Relaxed structures from a DFT study of Mo on Al's site in Al2O3 (R-3c)

They can include metastable forms and reference structures, such as a clean host or a free molecule. Learned potentials proposed many of the starting structures, and made any amorphous part.

A periodic cell (Al75MoO114, charge -2, atomic moments summing to 0.9 μB), relaxed in r2SCAN:
190
Lattice="7.1392 9.6176 4.3319 11.8987 -1.3739 -4.3319 -4.7595 10.9915 -4.3319" pbc="T T T"
O 8.003 7.858 -7.638
O 5.17 9.742 -7.636
O 8.229 11.242 -7.632
Mo 7.12 9.631 -6.809
Al 7.137 6.86 -6.263
Al 9.528 10.997 -6.252
Al 4.762 10.984 -6.244
O 8.8 4.216 -5.41
O 6.215 5.473 -5.415
O 10.983 5.494 -5.42
O 4.019 6.748 -5.411
O 8.8 6.738 -5.411
O 1.649 8.35 -5.419
O 11.188 8.345 -5.411
O 3.819 9.614 -5.407
O 1.636 10.878 -5.41
O 11.189 10.885 -5.413
O 4.018 12.487 -5.414
O 8.804 12.494 -5.406
O 6.219 13.759 -5.409
O 10.988 13.752 -5.409
O 8.789 15.006 -5.419
O 6.385 8.247 -5.326
O 8.701 9.637 -5.331
O 6.331 10.974 -5.3
Al 7.145 4.123 -4.576
Al 11.907 4.142 -4.579
Al 0.014 8.227 -4.579
Al 4.746 8.23 -4.55
Al 9.539 8.231 -4.554
Al 2.383 12.36 -4.577
Al 11.897 12.365 -4.575
Al 9.499 16.482 -4.578
Al 7.143 12.394 -4.546
Al 11.882 1.449 -4.091
Al 4.763 5.492 -4.091
Al 9.516 5.494 -4.093
Al -2.308 9.605 -4.078
Al 2.384 9.618 -4.092
Al 7.14 9.625 -4.113
Al 11.9 9.617 -4.09
Al 4.76 13.738 -4.089
Al 9.525 13.735 -4.091
Al 11.853 17.798 -4.087
O 7.861 2.871 -3.252
O 12.636 2.908 -3.251
O 5.682 4.119 -3.252
O 3.112 5.387 -3.254
O 7.861 5.387 -3.258
O 12.628 5.401 -3.255
O 0.747 6.971 -3.254
O 10.254 6.975 -3.256
O 3.298 8.239 -3.254
O 12.817 8.24 -3.254
O 3.119 11.107 -3.258
O 12.631 11.1 -3.252
O 0.942 12.367 -3.252
O 10.445 12.355 -3.256
O 3.11 13.628 -3.252
O 7.873 13.636 -3.253
O 12.623 13.608 -3.251
O 5.494 15.222 -3.253
O 8.047 16.476 -3.255
O 10.205 17.727 -3.251
O 7.966 0.059 -3.242
O 10.23 1.275 -3.231
O 10.438 4.128 -3.247
O 5.471 6.96 -3.225
O -1.416 8.214 -3.25
O 8.071 8.245 -3.249
O 0.742 9.504 -3.246
O 5.486 9.496 -3.246
O 10.276 9.498 -3.225
O -1.613 11.117 -3.235
O 7.868 11.112 -3.242
O 5.676 12.398 -3.216
O -1.553 13.678 -3.239
O 15.006 15.109 -3.241
O 10.243 15.214 -3.244
O 12.815 16.443 -3.238
Al 14.292 2.75 -2.408
Al 4.755 2.755 -2.41
Al 9.512 2.751 -2.398
Al -2.382 6.857 -2.41
Al 2.392 6.872 -2.405
Al 7.136 6.886 -2.404
Al 11.89 6.875 -2.405
Al 0.016 10.995 -2.399
Al 4.779 10.988 -2.404
Al 9.51 10.978 -2.401
Al 14.276 10.978 -2.411
Al 2.393 15.113 -2.412
Al 7.139 15.102 -2.404
Al 11.897 15.095 -2.399
Al 9.515 19.244 -2.411
Al 14.272 8.234 -1.95
Al 4.743 -0.012 -1.93
Al 2.378 4.13 -1.948
Al 7.141 4.132 -1.932
Al 11.899 4.13 -1.931
Al 0.009 8.239 -1.932
Al 4.782 8.255 -1.907
Al 9.499 8.254 -1.909
Al 7.142 12.341 -1.905
Al 2.393 12.359 -1.932
Al 11.891 12.356 -1.931
Al 16.677 12.352 -1.93
Al 0.002 16.507 -1.93
Al 4.771 16.483 -1.949
Al 9.514 16.482 -1.93
O 4.058 1.5 -1.087
O 1.475 2.771 -1.125
O 6.229 2.753 -1.087
O -0.723 4.029 -1.075
O 4.041 4.024 -1.095
O 8.79 4.01 -1.089
O 1.66 5.616 -1.087
O 6.411 5.599 -1.083
O 11.171 5.605 -1.089
O 15.91 5.597 -1.074
O 8.609 6.834 -1.127
O 3.839 6.876 -1.081
O 13.345 6.869 -1.088
O 1.651 8.13 -1.089
O 6.418 8.122 -1.086
O 11.164 8.127 -1.082
O 15.9 8.132 -1.133
O 3.997 9.736 -1.126
O 8.797 9.737 -1.086
O 13.532 9.727 -1.097
O 1.462 10.991 -1.09
O 6.209 10.989 -1.085
O 10.985 10.992 -1.082
O 15.712 11.004 -1.087
O 4.027 12.257 -1.081
O 8.817 12.279 -1.123
O 13.541 12.257 -1.086
O 1.653 13.837 -1.086
O 6.421 13.847 -1.078
O 11.171 13.846 -1.088
O 3.849 15.095 -1.096
O 8.6 15.114 -1.087
O 1.653 16.342 -1.088
O 6.417 16.363 -1.087
O 4.044 17.944 -1.129
O 6.233 19.22 -1.074
Al 2.446 1.455 -0.229
Al 4.765 5.508 -0.24
Al 9.52 5.499 -0.249
Al 2.386 9.614 -0.25
Al 11.886 9.611 -0.24
Al 16.55 9.626 -0.23
Al 4.772 13.728 -0.24
Al 9.517 13.735 -0.248
Al 2.423 17.759 -0.23
Al 7.141 9.616 -0.043
Al 4.808 2.77 0.238
Al 2.388 6.877 0.242
Al 7.148 6.873 0.227
Al 11.889 6.87 0.242
Al 4.762 10.982 0.226
Al 9.514 10.993 0.228
Al 14.235 11.019 0.238
Al 2.379 15.057 0.237
Al 7.146 15.102 0.243
O 7.912 8.283 0.993
O 5.601 9.616 0.991
O 7.911 10.95 0.993
O 5.51 4.247 1.079
O 3.306 5.5 1.082
O 8.067 5.474 1.062
O 5.491 6.758 1.091
O 10.254 6.753 1.074
O 3.104 8.351 1.073
O 12.622 8.352 1.081
O 10.44 9.616 1.092
O 3.09 10.885 1.061
O 12.605 10.888 1.079
O 5.491 12.473 1.092
O 10.265 12.489 1.064
O 3.307 13.712 1.079
O 8.064 13.743 1.076
O 5.494 14.995 1.082
Al 4.819 8.31 1.896
Al 9.434 8.258 1.9
Al 7.169 12.278 1.898
O 6.191 8.166 3.298
O 8.868 9.517 3.301
O 6.364 11.156 3.303
Al 7.142 9.608 3.718

A periodic cell (Al75MoO114, atomic moments summing to 2.8 μB), relaxed in r2SCAN:
190
Lattice="7.1392 9.6176 4.3319 11.8987 -1.3739 -4.3319 -4.7595 10.9915 -4.3319" pbc="T T T"
O 7.946 7.976 -7.632
O 5.314 9.74 -7.632
O 8.158 11.138 -7.632
Mo 7.14 9.617 -6.735
Al 7.145 6.817 -6.258
Al 4.711 11.013 -6.258
Al 9.561 11.023 -6.258
O 8.791 4.23 -5.413
O 6.211 5.475 -5.413
O 10.979 5.498 -5.418
O 4.024 6.753 -5.412
O 8.796 6.756 -5.412
O 1.652 8.352 -5.418
O 11.178 8.352 -5.412
O 3.833 9.613 -5.412
O 1.647 10.881 -5.413
O 11.191 10.885 -5.413
O 4.015 12.493 -5.413
O 8.788 12.483 -5.412
O 6.216 13.748 -5.412
O 10.979 13.742 -5.413
O 8.787 15.002 -5.418
O 6.4 8.264 -5.332
O 8.681 9.654 -5.332
O 6.336 10.934 -5.331
Al 7.141 4.116 -4.57
Al 11.901 4.134 -4.576
Al 0.01 8.236 -4.576
Al 2.374 12.367 -4.57
Al 11.903 12.37 -4.57
Al 9.507 16.483 -4.576
Al 4.738 8.23 -4.549
Al 9.542 8.232 -4.549
Al 7.138 12.391 -4.549
Al 11.892 1.413 -4.114
Al 4.758 5.49 -4.089
Al 9.517 5.492 -4.093
Al -2.343 9.604 -4.115
Al 2.378 9.621 -4.093
Al 11.904 9.619 -4.089
Al 4.755 13.743 -4.089
Al 9.523 13.739 -4.093
Al 11.868 17.836 -4.115
Al 7.139 9.618 -4.034
O 7.866 2.864 -3.25
O 12.629 2.882 -3.258
O 10.439 4.124 -3.252
O 3.108 5.386 -3.25
O 12.627 5.393 -3.253
O 0.736 6.977 -3.253
O -1.439 8.231 -3.258
O 12.819 8.242 -3.25
O 0.732 9.507 -3.252
O 0.927 12.365 -3.25
O 12.625 13.624 -3.25
O 5.49 15.224 -3.25
O 10.247 15.222 -3.252
O 8.054 16.483 -3.253
O 10.227 17.74 -3.258
O 8.015 0.029 -3.241
O 10.246 1.262 -3.244
O 5.682 4.12 -3.248
O 7.866 5.387 -3.249
O 5.474 6.969 -3.225
O 10.248 6.975 -3.245
O 3.297 8.247 -3.245
O 8.068 8.242 -3.228
O 5.483 9.501 -3.228
O 10.266 9.5 -3.225
O -1.65 11.104 -3.244
O 3.112 11.103 -3.249
O 7.867 11.11 -3.228
O 12.629 11.105 -3.248
O 5.678 12.384 -3.225
O 10.44 12.362 -3.249
O 3.107 13.628 -3.248
O 7.873 13.631 -3.245
O -1.603 13.653 -3.241
O 15.005 15.171 -3.241
O 12.821 16.486 -3.244
Al 4.758 2.752 -2.408
Al 9.518 2.753 -2.407
Al 14.28 2.757 -2.412
Al -2.373 6.864 -2.412
Al 2.38 6.87 -2.406
Al 7.135 6.866 -2.399
Al 11.898 6.87 -2.406
Al 0.005 10.99 -2.407
Al 4.759 10.997 -2.399
Al 9.524 10.989 -2.399
Al 14.276 10.988 -2.408
Al 2.384 15.113 -2.408
Al 7.139 15.113 -2.406
Al 11.894 15.11 -2.407
Al 9.51 19.232 -2.412
Al 4.76 0.002 -1.928
Al 2.384 4.132 -1.936
Al 7.139 4.124 -1.925
Al 11.898 4.126 -1.931
Al 0.004 8.243 -1.931
Al 4.757 8.243 -1.912
Al 9.52 8.242 -1.912
Al 14.268 8.243 -1.936
Al 2.381 12.364 -1.925
Al 7.14 12.367 -1.912
Al 11.897 12.364 -1.925
Al 16.656 12.365 -1.928
Al 0.001 16.486 -1.928
Al 4.766 16.479 -1.936
Al 9.516 16.484 -1.931
O 4.039 1.491 -1.085
O 1.465 2.768 -1.113
O 6.218 2.751 -1.082
O -0.729 4.02 -1.088
O 4.035 4.017 -1.088
O 8.789 4.014 -1.084
O 1.652 5.613 -1.087
O 6.411 5.607 -1.08
O 11.169 5.607 -1.088
O 15.921 5.602 -1.088
O 3.835 6.871 -1.08
O 8.596 6.868 -1.078
O 13.351 6.868 -1.087
O 1.651 8.134 -1.088
O 6.41 8.133 -1.075
O 11.17 8.13 -1.08
O 15.908 8.128 -1.113
O 4.029 9.73 -1.078
O 8.79 9.729 -1.075
O 13.542 9.73 -1.088
O 1.461 10.99 -1.084
O 6.218 10.991 -1.075
O 10.977 10.993 -1.08
O 15.727 10.996 -1.085
O 4.029 12.253 -1.079
O 8.792 12.254 -1.078
O 13.546 12.253 -1.082
O 1.653 13.848 -1.082
O 11.167 13.848 -1.084
O 6.412 13.852 -1.08
O 3.841 15.106 -1.088
O 8.598 15.113 -1.088
O 1.651 16.366 -1.085
O 6.414 16.372 -1.087
O 4.044 17.956 -1.113
O 6.226 19.231 -1.088
Al 2.396 1.402 -0.256
Al 16.626 9.617 -0.256
Al 2.396 17.834 -0.256
Al 4.76 5.499 -0.241
Al 9.521 5.495 -0.243
Al 2.378 9.616 -0.243
Al 7.139 9.618 -0.231
Al 11.895 9.616 -0.241
Al 4.762 13.737 -0.241
Al 9.518 13.741 -0.243
Al 4.777 2.757 0.24
Al 2.379 6.872 0.237
Al 7.14 6.868 0.244
Al 11.897 6.868 0.238
Al 4.757 10.991 0.245
Al 9.52 10.993 0.245
Al 14.261 11.002 0.24
Al 2.379 15.093 0.24
Al 7.141 15.113 0.238
O 5.497 4.241 1.081
O 3.304 5.502 1.081
O 8.063 5.491 1.078
O 5.489 6.762 1.085
O 10.252 6.755 1.073
O 3.104 8.353 1.073
O 7.867 8.354 1.086
O 12.621 8.354 1.081
O 5.681 9.619 1.086
O 10.437 9.616 1.085
O 3.104 10.881 1.078
O 7.869 10.879 1.086
O 12.616 10.884 1.081
O 5.492 12.474 1.085
O 10.251 12.48 1.078
O 3.304 13.728 1.081
O 8.062 13.744 1.073
O 5.492 14.997 1.081
Al 4.753 8.248 1.917
Al 9.519 8.236 1.917
Al 7.146 12.369 1.918
Al 7.139 9.618 2.415
O 6.216 8.241 3.258
O 8.793 9.507 3.258
O 6.408 11.105 3.258

A periodic cell (Al75MoO114, charge +2, atomic moments summing to 0.9 μB), relaxed in r2SCAN:
190
Lattice="7.1392 9.6176 4.3319 11.8987 -1.3739 -4.3319 -4.7595 10.9915 -4.3319" pbc="T T T"
O 7.913 8.169 -7.612
O 5.446 9.712 -7.615
O 8.056 11.069 -7.585
Mo 7.169 9.596 -6.742
Al 4.674 11.042 -6.254
Al 7.115 6.745 -6.214
Al 9.614 11.053 -6.249
O 8.781 4.25 -5.422
O 6.198 5.455 -5.398
O 10.966 5.512 -5.422
O 4.034 6.753 -5.421
O 8.774 6.787 -5.435
O 6.412 8.302 -5.372
O 1.665 8.355 -5.421
O 11.166 8.364 -5.422
O 3.856 9.617 -5.427
O 8.642 9.667 -5.385
O 1.664 10.88 -5.421
O 6.383 10.87 -5.402
O 11.201 10.889 -5.409
O 4.019 12.494 -5.407
O 8.782 12.469 -5.426
O 6.217 13.733 -5.421
O 10.971 13.732 -5.421
O 8.785 14.995 -5.421
Al 7.14 4.098 -4.555
Al 11.899 4.146 -4.581
Al 0.025 8.23 -4.582
Al 2.37 12.372 -4.562
Al 11.913 12.376 -4.562
Al 9.502 16.48 -4.582
Al 4.715 8.227 -4.544
Al 9.554 8.221 -4.538
Al 7.15 12.405 -4.542
Al -2.278 9.629 -4.165
Al 11.864 1.438 -4.141
Al 4.751 5.482 -4.079
Al 9.514 5.486 -4.09
Al 2.375 9.629 -4.092
Al 11.912 9.622 -4.084
Al 4.756 13.747 -4.085
Al 9.529 13.741 -4.093
Al 11.862 17.808 -4.133
Al 7.136 9.607 -3.95
O 8.06 -0.004 -3.255
O 12.622 2.866 -3.258
O 10.44 4.12 -3.257
O 3.104 5.387 -3.25
O 7.866 5.384 -3.254
O 12.624 5.387 -3.256
O 0.727 6.986 -3.254
O 10.244 6.975 -3.252
O 3.296 8.25 -3.251
O 12.82 8.244 -3.252
O -1.458 8.259 -3.26
O 0.726 9.511 -3.258
O 10.249 9.504 -3.251
O 3.109 11.106 -3.252
O 0.921 12.369 -3.25
O 5.687 12.362 -3.256
O 10.444 12.366 -3.254
O -1.647 13.637 -3.258
O 5.491 15.225 -3.25
O 10.25 15.226 -3.258
O 15.006 15.249 -3.254
O 8.062 16.485 -3.254
O 10.248 17.742 -3.256
O 10.242 1.246 -3.24
O 7.871 2.854 -3.249
O 5.683 4.118 -3.242
O 5.484 6.981 -3.249
O 8.068 8.234 -3.241
O 5.478 9.507 -3.244
O -1.662 11.124 -3.247
O 7.872 11.106 -3.249
O 12.631 11.108 -3.246
O 3.11 13.629 -3.245
O 7.875 13.627 -3.25
O 12.632 13.635 -3.249
O 12.852 16.498 -3.234
Al 4.76 2.75 -2.411
Al 9.518 2.764 -2.405
Al 14.27 2.769 -2.417
Al -2.362 6.876 -2.417
Al 2.375 6.871 -2.408
Al 7.134 6.854 -2.394
Al 11.901 6.869 -2.409
Al 0.018 10.991 -2.405
Al 4.749 11.002 -2.395
Al 9.534 10.996 -2.398
Al 14.278 10.991 -2.41
Al 2.382 15.11 -2.412
Al 7.14 15.116 -2.409
Al 11.878 15.1 -2.404
Al 9.511 19.22 -2.416
Al 4.78 0.004 -1.946
Al 2.381 4.132 -1.933
Al 7.138 4.12 -1.918
Al 11.894 4.126 -1.932
Al 4.753 8.241 -1.906
Al 9.525 8.24 -1.904
Al 14.274 8.241 -1.933
Al 0.006 8.252 -1.93
Al 2.381 12.369 -1.92
Al 7.138 12.372 -1.907
Al 11.901 12.363 -1.92
Al 16.651 12.38 -1.938
Al -0.01 16.476 -1.943
Al 4.767 16.486 -1.932
Al 9.517 16.48 -1.932
O 4.051 1.485 -1.093
O 1.452 2.753 -1.088
O 6.219 2.75 -1.08
O -0.737 4.025 -1.092
O 4.028 4.009 -1.084
O 8.792 4.013 -1.084
O 1.646 5.613 -1.089
O 6.41 5.608 -1.082
O 11.169 5.607 -1.088
O 15.929 5.596 -1.087
O 3.834 6.869 -1.084
O 8.596 6.869 -1.08
O 13.357 6.866 -1.089
O 1.65 8.136 -1.089
O 6.411 8.135 -1.085
O 11.173 8.131 -1.085
O 15.934 8.124 -1.089
O 4.032 9.732 -1.081
O 8.788 9.729 -1.086
O 13.556 9.727 -1.084
O 1.462 10.99 -1.085
O 6.219 10.991 -1.086
O 10.978 10.99 -1.085
O 15.733 11.005 -1.089
O 13.549 12.25 -1.081
O 4.033 12.258 -1.084
O 8.79 12.252 -1.084
O 11.162 13.847 -1.084
O 1.656 13.852 -1.081
O 6.409 13.855 -1.086
O 3.836 15.125 -1.078
O 8.596 15.114 -1.088
O 1.638 16.358 -1.092
O 6.414 16.38 -1.088
O 4.035 17.988 -1.081
O 6.24 19.236 -1.101
Al 2.424 1.406 -0.288
Al 11.903 9.616 -0.25
Al 16.632 9.636 -0.283
Al 2.369 17.806 -0.303
Al 4.757 5.497 -0.248
Al 9.521 5.496 -0.243
Al 2.381 9.618 -0.243
Al 7.139 9.619 -0.242
Al 4.76 13.744 -0.246
Al 9.514 13.739 -0.244
Al 4.777 2.761 0.235
Al 2.377 6.874 0.235
Al 7.14 6.867 0.242
Al 11.9 6.867 0.234
Al 4.757 10.994 0.243
Al 9.522 10.996 0.24
Al 14.268 10.994 0.235
Al 2.383 15.099 0.238
Al 7.14 15.115 0.235
O 5.49 4.237 1.08
O 3.3 5.5 1.077
O 8.063 5.499 1.089
O 5.491 6.76 1.084
O 10.25 6.758 1.079
O 3.107 8.355 1.078
O 7.867 8.358 1.086
O 12.63 8.353 1.075
O 5.685 9.62 1.087
O 10.443 9.621 1.079
O 3.11 10.88 1.085
O 7.87 10.879 1.085
O 12.629 10.88 1.079
O 5.487 12.479 1.081
O 10.246 12.478 1.084
O 3.303 13.744 1.084
O 8.06 13.743 1.077
O 5.488 15.009 1.077
Al 4.755 8.244 1.902
Al 9.524 8.244 1.889
Al 7.14 12.371 1.9
Al 7.142 9.622 2.395
O 6.231 8.239 3.268
O 8.798 9.522 3.264
O 6.409 11.103 3.26

A periodic cell (Al75MoO114, charge -5), relaxed in r2SCAN:
190
Lattice="7.1392 9.6176 4.3319 11.8987 -1.3739 -4.3319 -4.7595 10.9915 -4.3319" pbc="T T T"
O 5.111 9.98 -7.652
O 8.143 11.073 -7.666
Mo 6.899 9.43 -6.621
Al 9.482 10.952 -6.272
Al 4.726 11.102 -6.276
Al 7.068 7.03 -5.926
O 8.787 4.241 -5.418
O 6.195 5.43 -5.439
O 10.979 5.491 -5.428
O 4.053 6.769 -5.399
O 8.848 6.762 -5.401
O 1.656 8.354 -5.426
O 11.191 8.361 -5.418
O 3.74 9.725 -5.419
O 1.594 10.906 -5.409
O 11.177 10.893 -5.437
O 6.297 11.084 -5.372
O 3.986 12.548 -5.414
O 8.793 12.483 -5.431
O 10.985 13.747 -5.414
O 6.215 13.796 -5.397
O 8.798 15.012 -5.405
O 8.704 9.612 -5.329
Al 5.033 8.431 -5.032
Al 7.124 4.142 -4.575
Al 11.889 4.133 -4.575
Al 0.039 8.224 -4.581
Al 2.354 12.369 -4.584
Al 7.135 12.397 -4.556
Al 11.897 12.365 -4.59
Al 9.608 16.53 -4.586
Al 9.579 8.267 -4.503
O 6.543 7.644 -4.327
Al -2.239 9.614 -4.164
Al 11.849 1.42 -4.066
Al 9.52 5.521 -4.094
Al 7.155 9.547 -4.067
Al 2.412 9.59 -4.075
Al 11.923 9.631 -4.104
Al 4.755 13.757 -4.094
Al 9.525 13.754 -4.101
Al 4.713 5.537 -4.046
O -3.882 9.496 -3.595
Al 12.183 17.831 -3.528
O 12.767 16.168 -3.439
O 10.196 1.389 -3.251
O 7.846 2.913 -3.262
O 5.666 4.098 -3.268
O 3.027 5.363 -3.265
O 7.849 5.417 -3.267
O 0.722 6.97 -3.256
O 10.301 6.973 -3.254
O -1.422 8.233 -3.261
O 12.808 8.254 -3.252
O 0.73 9.511 -3.253
O 5.451 9.53 -3.277
O -1.607 11.116 -3.26
O 3.097 11.131 -3.261
O 7.856 11.11 -3.253
O 12.632 11.104 -3.266
O 0.924 12.385 -3.256
O 10.433 12.359 -3.266
O 3.101 13.644 -3.261
O 7.873 13.64 -3.26
O 12.629 13.557 -3.26
O -1.611 13.656 -3.261
O 5.515 15.23 -3.257
O 15.062 15.166 -3.311
O 7.9 0.137 -3.247
O 12.621 2.882 -3.236
O 10.439 4.163 -3.248
O 12.629 5.388 -3.232
O 3.216 8.247 -3.185
O 10.347 9.54 -3.22
O 5.666 12.415 -3.214
O 10.241 15.211 -3.232
O 8.086 16.501 -3.245
O 10.3 17.753 -3.214
O 8.262 8.357 -3.123
O 5.24 6.652 -2.808
Al 7.029 7.003 -2.637
Al 14.292 2.747 -2.404
Al 4.739 2.771 -2.415
Al 9.495 2.817 -2.402
Al -2.411 6.891 -2.419
Al 2.365 6.876 -2.378
Al 11.909 6.879 -2.397
Al 0.013 11.004 -2.409
Al 4.766 10.98 -2.415
Al 9.508 10.973 -2.413
Al 14.273 11.003 -2.431
Al 11.915 15.039 -2.4
Al 2.386 15.132 -2.434
Al 7.162 15.12 -2.408
Al 9.52 19.289 -2.418
Al 2.34 4.137 -1.951
Al 4.703 8.213 -1.994
Al 14.266 8.259 -1.969
Al 0.009 16.528 -1.951
Al 4.775 16.485 -1.964
Al 4.738 0.004 -1.943
Al 11.915 4.139 -1.914
Al 7.117 4.179 -1.924
Al -0.008 8.246 -1.933
Al 7.129 12.341 -1.915
Al 2.393 12.37 -1.941
Al 11.882 12.354 -1.942
Al 16.674 12.384 -1.942
Al 9.549 16.494 -1.922
Al 9.519 8.249 -1.841
O 15.875 5.589 -1.194
O 6.408 8.142 -1.159
O 15.861 8.25 -1.211
O 4.069 17.948 -1.174
O 4.042 1.513 -1.099
O 1.459 2.775 -1.107
O 6.21 2.761 -1.093
O -0.74 4.021 -1.075
O 4.016 4.033 -1.107
O 8.794 4.036 -1.099
O 1.611 5.603 -1.089
O 11.188 5.615 -1.08
O 8.634 6.832 -1.114
O 13.358 6.888 -1.072
O 1.588 8.136 -1.06
O 11.185 8.136 -1.071
O 3.984 9.744 -1.139
O 8.821 9.762 -1.063
O 13.513 9.759 -1.12
O 1.454 10.998 -1.104
O 6.199 10.996 -1.093
O 10.984 11.008 -1.081
O 15.696 11.051 -1.115
O 4.026 12.267 -1.094
O 8.804 12.286 -1.137
O 13.531 12.269 -1.096
O 1.657 13.832 -1.091
O 6.42 13.85 -1.079
O 11.147 13.84 -1.091
O 3.868 15.085 -1.118
O 8.598 15.118 -1.09
O 1.691 16.327 -1.143
O 6.423 16.368 -1.091
O 6.264 19.223 -1.09
O 6.437 5.529 -0.969
O 3.731 6.903 -0.988
Al 2.428 1.453 -0.251
Al 4.752 5.546 -0.265
Al 9.522 5.52 -0.252
Al 2.383 9.604 -0.259
Al 16.519 9.651 -0.313
Al 11.89 9.629 -0.246
Al 4.765 13.728 -0.248
Al 9.499 13.73 -0.246
Al 2.415 17.766 -0.209
Al 7.103 9.598 -0.047
Al 7.137 6.857 0.145
Al 4.781 2.786 0.23
Al 11.92 6.869 0.245
Al 4.745 10.961 0.22
Al 9.494 10.992 0.223
Al 14.208 11.063 0.223
Al 2.385 15.099 0.216
Al 7.137 15.097 0.246
Al 2.38 6.887 0.281
O 7.895 8.267 0.947
O 5.573 9.597 0.985
O 3.06 10.927 1.015
O 7.89 10.949 0.976
O 5.477 4.225 1.097
O 3.283 5.468 1.063
O 8.097 5.473 1.061
O 5.493 6.769 1.079
O 10.28 6.765 1.065
O 3.066 8.385 1.075
O 12.633 8.366 1.072
O 10.44 9.614 1.081
O 12.577 10.908 1.064
O 5.475 12.463 1.1
O 10.238 12.48 1.067
O 3.305 13.743 1.066
O 8.024 13.717 1.075
O 5.491 15 1.082
Al 9.396 8.262 1.865
Al 7.146 12.235 1.925
Al 4.804 8.324 2.03
O 8.877 9.57 3.235
O 6.163 8.205 3.355
O 6.401 11.109 3.356
Al 7.203 9.534 3.92
